Orthorhombic Ba3SSe2 from first principles

The starting structure is a calculated one from the Alexandria database (agm005644801).

How was it computed?
VASP relaxed the cell in HSE06, with PBE PAW potentials (S, Se, Ba_sv_GW), a 520 eV cutoff, Gaussian smearing of 0.02 eV, 25% exact exchange screened at 0.2 1/Å, and energies, forces and stresses corrected to twice the k-points along each axis by r2SCAN's change. A copy was also relaxed with r2SCAN (VASP) and the machine-learned potential PET-OMAD-S.

Computing times, on virtual CPUs of a shared Intel Xeon server
Method | k-points | One run
HSE06 (VASP) | 4×4×4 | not given
r2SCAN (VASP) | 6×6×6 | not given
GLLB-SC (GPAW) | 6×6×6 | 4.4 min on 2 CPUs
TASK (GPAW) | 6×6×6 | 16 min on 2 CPUs
PET-OMAD-S | n/a | under 1 s on 1 CPU
One run is the wall time to compute the 6-atom cell from scratch, at fixed geometry with those k-points, plus any analysis of its bands, orbitals and charges, which differs between methods. Semilocal runs correct the energies, forces and stresses of HSE06 (VASP) for a coarse k-mesh, and a single run's time leaves them out.

The formation energy's elemental references include the S8 molecule. The HSE06 k-mesh is coarse, which can put its gap about 0.05 eV off.

What does the calculation predict?
Property | Method and value
Band gap (eV) | HSE06 gives 2.91, r2SCAN gives 2.41
Formation energy (eV/atom) | HSE06 gives −2.295, r2SCAN gives −2.398, PET-OMAD-S gives −2.053
Volume per atom (Å³) | HSE06 gives 35.22, r2SCAN gives 35.47, PET-OMAD-S gives 34.16
Bulk modulus (GPa) | PET-OMAD-S gives 40
Harmonic-mean hole mass (m_e) | HSE06 gives 0.53, r2SCAN gives 0.56

In HSE06 the gap is indirect; the valence edge is mainly Se p; the conduction edge is mainly Ba d. GLLB-SC in the program GPAW disagrees on the band gap, giving 4.14 eV. The hybrid DD-r2SCANH in the program VASP has no result, as it needs a permittivity, and no sound one was reached.

What is known of its stability?
At 0 K, PET-OMAD-S finds no imaginary vibration in a supercell of 48 atoms.

Where are the atoms?
Orthorhombic, Immm (No. 71), with a = 4.631 Å, b = 6.562 Å, c = 13.908 Å
S 2d (0, 1/2, 0)
Se 4j (1/2, 0, 0.1675)
Ba 2a (0, 0, 0), 4i (0, 0, 0.3387)